Relaxed structures: HfSn2Se6

Sheets with different numbers of layers were taken from layered HfSn2Se6, stacked as in the bulk. Each sheet stands free in vacuum, and its atoms and in-plane lattice relaxed.

HfSn2Se6 (C2/m), relaxed in PBE+D3(BJ) (GPAW):
{"group": "C2/m", "cell": {"a": 13.962, "b": 3.795, "c": 8.844, "beta": 103.29}, "sites": [["Hf", "2b", 0, 0.5, 0], ["Se", "4i", 0.032, 0, 0.8034], ["Se", "4i", 0.1346, 0.5, 0.5312], ["Se", "4i", 0.1964, 0.5, 0.1271], ["Sn", "4i", 0.1677, 0, 0.3312]]}
